Relaxed structures: Ge3N4

A uniaxial stress strained Ge3N4 along [11-20]. Positive strain is tensile. The atoms and the rest of the lattice relaxed, so that the only stress is the imposed one.

Ge3N4 (P31c), -2.4% uniaxial strain along [11-20], relaxed in r2SCAN:
{"group": "Cc", "cell": {"a": 8.018, "b": 14.335, "c": 5.971, "beta": 90.26}, "sites": [["Ge", "4a", 0.0313, 0.4574, 0.0038], ["Ge", "4a", 0.1758, 0.2543, 0.9975], ["Ge", "4a", 0.2116, 0.0433, 0.2035], ["Ge", "4a", 0.295, 0.215, 0.4977], ["Ge", "4a", 0.3295, 0.4148, 0.7029], ["Ge", "4a", 0.4569, 0.3748, 0.2047], ["N", "4a", 0.0016, 0.3326, 0.0619], ["N", "4a", 0.1333, 0.4781, 0.7317], ["N", "4a", 0.1495, 0.1935, 0.7278], ["N", "4a", 0.218, 0.1713, 0.2252], ["N", "4a", 0.3178, 0.0018, 0.4579], ["N", "4a", 0.3396, 0.34, 0.4561], ["N", "4a", 0.3419, 0.3409, 0.9544], ["N", "4a", 0.4981, 0.4998, 0.7021]]}

Ge3N4 (P31c), -2.4% uniaxial strain along [11-20], relaxed in PBEsol:
{"group": "Cc", "cell": {"a": 8.033, "b": 14.365, "c": 5.984, "beta": 90.28}, "sites": [["Ge", "4a", 0.0324, 0.457, 0.004], ["Ge", "4a", 0.1749, 0.2539, 0.9974], ["Ge", "4a", 0.212, 0.043, 0.2031], ["Ge", "4a", 0.2947, 0.2144, 0.4977], ["Ge", "4a", 0.3298, 0.4145, 0.7025], ["Ge", "4a", 0.4562, 0.3748, 0.2044], ["N", "4a", 0.0017, 0.3325, 0.0636], ["N", "4a", 0.1342, 0.4785, 0.7322], ["N", "4a", 0.1495, 0.1929, 0.728], ["N", "4a", 0.2174, 0.171, 0.2252], ["N", "4a", 0.3185, 0.0022, 0.4578], ["N", "4a", 0.3395, 0.3396, 0.4559], ["N", "4a", 0.3411, 0.3406, 0.9541], ["N", "4a", 0.4982, 0.4998, 0.7012]]}

Ge3N4 (P31c), -2.4% uniaxial strain along [11-20], relaxed in r2SCAN+D3(BJ):
{"group": "Cc", "cell": {"a": 7.997, "b": 14.301, "c": 5.957, "beta": 90.27}, "sites": [["Ge", "4a", 0.0313, 0.4573, 0.0044], ["Ge", "4a", 0.1759, 0.2542, 0.9978], ["Ge", "4a", 0.2117, 0.0432, 0.2033], ["Ge", "4a", 0.2949, 0.215, 0.498], ["Ge", "4a", 0.3294, 0.4147, 0.7025], ["Ge", "4a", 0.4567, 0.3748, 0.2044], ["N", "4a", 0.0018, 0.3325, 0.0633], ["N", "4a", 0.1334, 0.4781, 0.7322], ["N", "4a", 0.1495, 0.1933, 0.7281], ["N", "4a", 0.2182, 0.1711, 0.2254], ["N", "4a", 0.318, 0.0015, 0.4575], ["N", "4a", 0.3385, 0.3401, 0.4552], ["N", "4a", 0.3426, 0.3404, 0.9534], ["N", "4a", 0.498, 0.4998, 0.7015]]}

Ge3N4 (P31c), -1.2% uniaxial strain along [11-20], relaxed in r2SCAN:
{"group": "Cc", "cell": {"a": 8.116, "b": 14.283, "c": 5.955, "beta": 90.13}, "sites": [["Ge", "4a", 0.0304, 0.4581, 0.0019], ["Ge", "4a", 0.1747, 0.255, 0.9985], ["Ge", "4a", 0.2109, 0.0431, 0.2037], ["Ge", "4a", 0.296, 0.2148, 0.4987], ["Ge", "4a", 0.3299, 0.4155, 0.7032], ["Ge", "4a", 0.4581, 0.374, 0.2041], ["N", "4a", 0.0009, 0.3329, 0.061], ["N", "4a", 0.1336, 0.4779, 0.7297], ["N", "4a", 0.1496, 0.1938, 0.7276], ["N", "4a", 0.2173, 0.1716, 0.2263], ["N", "4a", 0.3178, 0.0019, 0.4578], ["N", "4a", 0.3402, 0.3413, 0.9556], ["N", "4a", 0.3414, 0.3401, 0.4565], ["N", "4a", 0.499, 0.4999, 0.7025]]}

Ge3N4 (P31c), -1.2% uniaxial strain along [11-20], relaxed in PBEsol:
{"group": "Cc", "cell": {"a": 8.131, "b": 14.313, "c": 5.968, "beta": 90.15}, "sites": [["Ge", "4a", 0.0315, 0.4577, 0.0021], ["Ge", "4a", 0.174, 0.2545, 0.9983], ["Ge", "4a", 0.2111, 0.0429, 0.2036], ["Ge", "4a", 0.2958, 0.2142, 0.4986], ["Ge", "4a", 0.33, 0.4153, 0.7027], ["Ge", "4a", 0.4575, 0.3741, 0.2037], ["N", "4a", 0.0011, 0.3327, 0.0622], ["N", "4a", 0.1344, 0.4783, 0.7302], ["N", "4a", 0.1497, 0.193, 0.7278], ["N", "4a", 0.2166, 0.1713, 0.2264], ["N", "4a", 0.3184, 0.0026, 0.4584], ["N", "4a", 0.3396, 0.341, 0.9552], ["N", "4a", 0.3413, 0.3397, 0.4561], ["N", "4a", 0.4989, 0.4999, 0.7017]]}

Ge3N4 (P31c), -1.2% uniaxial strain along [11-20], relaxed in r2SCAN+D3(BJ):
{"group": "Cc", "cell": {"a": 8.095, "b": 14.248, "c": 5.941, "beta": 90.13}, "sites": [["Ge", "4a", 0.0305, 0.458, 0.0024], ["Ge", "4a", 0.1748, 0.2549, 0.9989], ["Ge", "4a", 0.211, 0.043, 0.2034], ["Ge", "4a", 0.2959, 0.2148, 0.499], ["Ge", "4a", 0.3299, 0.4154, 0.7028], ["Ge", "4a", 0.4579, 0.374, 0.2037], ["N", "4a", 0.001, 0.3328, 0.0626], ["N", "4a", 0.1337, 0.4779, 0.7302], ["N", "4a", 0.1495, 0.1936, 0.728], ["N", "4a", 0.2174, 0.1714, 0.2266], ["N", "4a", 0.3181, 0.0015, 0.4573], ["N", "4a", 0.3404, 0.3402, 0.4556], ["N", "4a", 0.3409, 0.3408, 0.9547], ["N", "4a", 0.499, 0.4999, 0.7019]]}

Ge3N4 (P31c), +1.2% uniaxial strain along [11-20], relaxed in r2SCAN:
{"group": "Cc", "cell": {"a": 8.313, "b": 14.173, "c": 5.925, "beta": 90.11}, "sites": [["Ge", "4a", 0.0397, 0.1274, 0.2029], ["Ge", "4a", 0.1693, 0.083, 0.7038], ["Ge", "4a", 0.2023, 0.2856, 0.5009], ["Ge", "4a", 0.2901, 0.4572, 0.2035], ["Ge", "4a", 0.3276, 0.2435, 0.001], ["Ge", "4a", 0.4711, 0.0404, 0.9979], ["N", "4a", 0.0008, 0.3337, 0.5603], ["N", "4a", 0.155, 0.1598, 0.4575], ["N", "4a", 0.1629, 0.1578, 0.9584], ["N", "4a", 0.1818, 0.4985, 0.4566], ["N", "4a", 0.284, 0.3278, 0.2287], ["N", "4a", 0.3505, 0.3054, 0.7275], ["N", "4a", 0.3659, 0.0227, 0.7256], ["N", "4a", 0.4991, 0.4999, 0.7025]]}

Ge3N4 (P31c), +1.2% uniaxial strain along [11-20], relaxed in PBEsol:
{"group": "Cc", "cell": {"a": 8.329, "b": 14.198, "c": 5.936, "beta": 90.12}, "sites": [["Ge", "4a", 0.0401, 0.1274, 0.2025], ["Ge", "4a", 0.1691, 0.0832, 0.7033], ["Ge", "4a", 0.2023, 0.2863, 0.501], ["Ge", "4a", 0.29, 0.4574, 0.2031], ["Ge", "4a", 0.3284, 0.2439, 0.0011], ["Ge", "4a", 0.4702, 0.0406, 0.998], ["N", "4a", 0.0007, 0.3337, 0.562], ["N", "4a", 0.1548, 0.1603, 0.4572], ["N", "4a", 0.1637, 0.158, 0.9581], ["N", "4a", 0.1812, 0.4981, 0.4565], ["N", "4a", 0.2848, 0.3281, 0.229], ["N", "4a", 0.3505, 0.3059, 0.7278], ["N", "4a", 0.3652, 0.0225, 0.7258], ["N", "4a", 0.4992, 0.4999, 0.7016]]}

Ge3N4 (P31c), +1.2% uniaxial strain along [11-20], relaxed in r2SCAN+D3(BJ):
{"group": "Cc", "cell": {"a": 8.292, "b": 14.136, "c": 5.91, "beta": 90.12}, "sites": [["Ge", "4a", 0.0398, 0.1274, 0.2026], ["Ge", "4a", 0.1693, 0.0831, 0.7034], ["Ge", "4a", 0.2023, 0.2856, 0.5013], ["Ge", "4a", 0.29, 0.4572, 0.2031], ["Ge", "4a", 0.3276, 0.2436, 0.0014], ["Ge", "4a", 0.471, 0.0404, 0.9983], ["N", "4a", 0.0008, 0.3337, 0.562], ["N", "4a", 0.1558, 0.1597, 0.4567], ["N", "4a", 0.1624, 0.1582, 0.9576], ["N", "4a", 0.1815, 0.499, 0.4558], ["N", "4a", 0.284, 0.3279, 0.2291], ["N", "4a", 0.3507, 0.3054, 0.7278], ["N", "4a", 0.3658, 0.0228, 0.7258], ["N", "4a", 0.4991, 0.4999, 0.702]]}

Ge3N4 (P31c), +2.4% uniaxial strain along [11-20], relaxed in r2SCAN:
{"group": "Cc", "cell": {"a": 8.412, "b": 14.118, "c": 5.91, "beta": 90.2}, "sites": [["Ge", "4a", 0.0387, 0.1281, 0.2023], ["Ge", "4a", 0.169, 0.0823, 0.7039], ["Ge", "4a", 0.2014, 0.2859, 0.5019], ["Ge", "4a", 0.2906, 0.4573, 0.2034], ["Ge", "4a", 0.3285, 0.2428, 0.0021], ["Ge", "4a", 0.4718, 0.0398, 0.9962], ["N", "4a", 0.0014, 0.334, 0.5602], ["N", "4a", 0.1536, 0.1597, 0.4576], ["N", "4a", 0.1641, 0.1574, 0.9596], ["N", "4a", 0.1818, 0.4985, 0.4564], ["N", "4a", 0.2844, 0.3276, 0.2298], ["N", "4a", 0.3505, 0.305, 0.7274], ["N", "4a", 0.3659, 0.0231, 0.7237], ["N", "4a", 0.4983, 0.4998, 0.7024]]}

Ge3N4 (P31c), +2.4% uniaxial strain along [11-20], relaxed in PBEsol:
{"group": "Cc", "cell": {"a": 8.428, "b": 14.142, "c": 5.921, "beta": 90.21}, "sites": [["Ge", "4a", 0.039, 0.1281, 0.2018], ["Ge", "4a", 0.1688, 0.0825, 0.7034], ["Ge", "4a", 0.2014, 0.2865, 0.5021], ["Ge", "4a", 0.2905, 0.4576, 0.203], ["Ge", "4a", 0.3292, 0.2431, 0.0022], ["Ge", "4a", 0.4709, 0.04, 0.9963], ["N", "4a", 0.0013, 0.334, 0.5621], ["N", "4a", 0.1535, 0.1602, 0.4572], ["N", "4a", 0.1649, 0.1575, 0.9594], ["N", "4a", 0.1812, 0.498, 0.4564], ["N", "4a", 0.2851, 0.3278, 0.2301], ["N", "4a", 0.3504, 0.3055, 0.7278], ["N", "4a", 0.3653, 0.023, 0.7238], ["N", "4a", 0.4984, 0.4998, 0.7014]]}

Ge3N4 (P31c), +2.4% uniaxial strain along [11-20], relaxed in r2SCAN+D3(BJ):
{"group": "Cc", "cell": {"a": 8.39, "b": 14.079, "c": 5.896, "beta": 90.22}, "sites": [["Ge", "4a", 0.0387, 0.1282, 0.202], ["Ge", "4a", 0.1689, 0.0823, 0.7037], ["Ge", "4a", 0.2015, 0.2859, 0.5024], ["Ge", "4a", 0.2905, 0.4574, 0.203], ["Ge", "4a", 0.3286, 0.2428, 0.0026], ["Ge", "4a", 0.4717, 0.0396, 0.9964], ["N", "4a", 0.0015, 0.334, 0.5615], ["N", "4a", 0.1541, 0.1596, 0.4572], ["N", "4a", 0.1637, 0.1577, 0.959], ["N", "4a", 0.1814, 0.4991, 0.4554], ["N", "4a", 0.2846, 0.3276, 0.2303], ["N", "4a", 0.3507, 0.305, 0.7278], ["N", "4a", 0.3657, 0.0231, 0.7238], ["N", "4a", 0.4983, 0.4998, 0.7019]]}

Ge3N4 (P31c), +2.4% uniaxial strain along [11-20], other dimensions held, relaxed in r2SCAN:
{"group": "Cc", "cell": {"a": 8.412, "b": 14.228, "c": 5.94, "beta": 90.0}, "sites": [["Ge", "4a", 0.0388, 0.1276, 0.2035], ["Ge", "4a", 0.1694, 0.0825, 0.7044], ["Ge", "4a", 0.2015, 0.2857, 0.5008], ["Ge", "4a", 0.2907, 0.4571, 0.2038], ["Ge", "4a", 0.3279, 0.243, 0.0006], ["Ge", "4a", 0.4717, 0.0403, 0.9965], ["N", "4a", 0.0009, 0.3337, 0.5575], ["N", "4a", 0.1527, 0.1599, 0.4588], ["N", "4a", 0.1645, 0.1568, 0.9603], ["N", "4a", 0.1825, 0.4975, 0.4581], ["N", "4a", 0.2839, 0.3276, 0.2283], ["N", "4a", 0.3503, 0.3051, 0.7266], ["N", "4a", 0.3663, 0.023, 0.7242], ["N", "4a", 0.4988, 0.4999, 0.7034]]}

Ge3N4 (P31c), +2.4% uniaxial strain along [11-20], other dimensions held, relaxed in PBEsol:
{"group": "Cc", "cell": {"a": 8.428, "b": 14.255, "c": 5.951, "beta": 90.0}, "sites": [["Ge", "4a", 0.0392, 0.1276, 0.203], ["Ge", "4a", 0.1692, 0.0827, 0.7038], ["Ge", "4a", 0.2016, 0.2864, 0.5009], ["Ge", "4a", 0.2906, 0.4573, 0.2034], ["Ge", "4a", 0.3287, 0.2433, 0.0007], ["Ge", "4a", 0.4707, 0.0405, 0.9966], ["N", "4a", 0.0007, 0.3337, 0.5593], ["N", "4a", 0.1525, 0.1604, 0.4585], ["N", "4a", 0.1654, 0.1569, 0.9602], ["N", "4a", 0.182, 0.4969, 0.4583], ["N", "4a", 0.2845, 0.3278, 0.2285], ["N", "4a", 0.3503, 0.3056, 0.7269], ["N", "4a", 0.3657, 0.0228, 0.7243], ["N", "4a", 0.4989, 0.4999, 0.7026]]}

Ge3N4 (P31c), +2.4% uniaxial strain along [11-20], other dimensions held, relaxed in r2SCAN+D3(BJ):
{"group": "Cc", "cell": {"a": 8.39, "b": 14.192, "c": 5.925, "beta": 90.0}, "sites": [["Ge", "4a", 0.0389, 0.1277, 0.2032], ["Ge", "4a", 0.1693, 0.0825, 0.7042], ["Ge", "4a", 0.2017, 0.2857, 0.5012], ["Ge", "4a", 0.2906, 0.4571, 0.2034], ["Ge", "4a", 0.3281, 0.243, 0.0011], ["Ge", "4a", 0.4716, 0.0402, 0.9967], ["N", "4a", 0.001, 0.3338, 0.5587], ["N", "4a", 0.1531, 0.1598, 0.4585], ["N", "4a", 0.1641, 0.1572, 0.9598], ["N", "4a", 0.1821, 0.4981, 0.4572], ["N", "4a", 0.2842, 0.3276, 0.2287], ["N", "4a", 0.3504, 0.305, 0.7269], ["N", "4a", 0.3661, 0.023, 0.7244], ["N", "4a", 0.4988, 0.4999, 0.7031]]}
